Relaxed structures: ZrMoNi6

In ZrMoNi6, every Ni atom was replaced by Co, Cu or Pd. Each began in the structure of ZrMoNi6, and the atoms and the lattice relaxed within its symmetry.

ZrMoPd6 (Pmm2), held on the lattice of ZrMoNi6, relaxed in PBE (GPAW):
{"group": "Pmm2", "cell": {"a": 4.238, "b": 5.162, "c": 4.579}, "sites": [["Mo", "1d", 0.5, 0.5, 0.6567], ["Pd", "1b", 0, 0.5, 0.3415], ["Pd", "1c", 0.5, 0, 0.6698], ["Pd", "2g", 0, 0.2535, 0.8356], ["Pd", "2h", 0.5, 0.2546, 0.1612], ["Zr", "1a", 0, 0, 0.3384]]}
